Relaxed structures: HgTe

In strained HgTe, one Te atom in 12 was replaced by Cl, Sb or I. All runs used one cell of 24 atoms, in which the atoms and the lattice normal to the strained plane relaxed.

Cl substituting for Te in HgTe (P3221), under +2.25% of biaxial strain in the (0001) plane, 1 in 12, relaxed in PBEsol:
24
Lattice="9.2256 0 0 -4.6128 7.9895 -0.0157 0 -0.0204 10.0405" pbc="T T T"
Hg 2.805 0 0
Hg 7.639 0 0
Hg 5.32 4.088 0.042
Te 1.059 6.053 1.605
Te 3.408 2.081 1.715
Te 7.981 2.131 1.691
Te -3.542 6.204 1.743
Hg -1.458 5.128 3.151
Hg 5.499 1.287 3.261
Hg 1.037 1.867 3.324
Hg 3.125 5.484 3.347
Te 4.766 3.922 4.935
Cl 1.87 -0.01 5.02
Te 7.103 -0.01 5.02
Te 0.153 4.047 5.089
Hg 7.737 2.485 6.678
Hg 5.649 6.102 6.701
Hg 0.886 6.682 6.764
Hg 3.155 2.841 6.873
Te 1.071 1.765 8.281
Te 3.368 5.838 8.334
Te -1.205 5.888 8.31
Te 5.672 1.916 8.419
Hg 0.707 3.881 9.983

Sb substituting for Te in HgTe (P3221), under +2.25% of biaxial strain in the (0001) plane, 1 in 12, relaxed in PBEsol:
24
Lattice="9.2256 0 0 -4.6128 7.9896 -0.0178 0 -0.0236 9.895" pbc="T T T"
Hg 2.924 0 0
Hg 7.649 0 0
Hg 5.229 3.989 0.017
Te -1.237 2.148 1.64
Te 3.381 2.142 1.645
Te 1.067 6.123 1.645
Te -3.522 6.143 1.655
Hg 0.758 1.284 3.329
Hg 5.438 1.464 3.311
Hg 3.114 5.373 3.284
Hg -1.397 5.63 3.373
Sb 2.504 -0.012 4.948
Te 7.068 -0.012 4.948
Te 0.159 3.965 4.922
Te 4.771 4.001 4.955
Hg 3.216 2.336 6.505
Hg -3.855 6.682 6.549
Hg -1.498 2.593 6.593
Hg 0.825 6.502 6.567
Te 1.091 1.823 8.222
Te 5.68 1.843 8.232
Te -1.232 5.824 8.232
Te 3.376 5.818 8.238
Hg 0.617 3.976 9.86

I substituting for Te in HgTe (P3221), under +2.25% of biaxial strain in the (0001) plane, 1 in 12, relaxed in PBEsol:
24
Lattice="9.2256 0 0 -4.6128 7.9893 -0.0284 0 -0.0367 10.1413" pbc="T T T"
Hg 2.745 0 0
Hg 7.69 0 0
Hg 5.359 4.015 0.023
Te 7.897 2.16 1.648
Te 3.433 2.102 1.669
Te 1.066 6.076 1.673
Te 5.66 6.151 1.703
Hg 1.006 2.011 3.214
Hg -1.44 5.245 3.188
Hg 5.476 1.277 3.283
Hg 3.121 5.472 3.419
Te 4.741 3.886 4.996
I 2.119 -0.018 5.071
Te 7.065 -0.018 5.071
Te 0.128 4.067 5.117
Hg 7.733 2.48 6.694
Hg 0.863 6.676 6.83
Hg 3.173 2.707 6.925
Hg 5.619 5.942 6.899
Te 1.047 1.801 8.41
Te 5.679 1.877 8.44
Te -1.18 5.851 8.444
Te 3.284 5.793 8.465
Hg 0.746 3.938 10.09
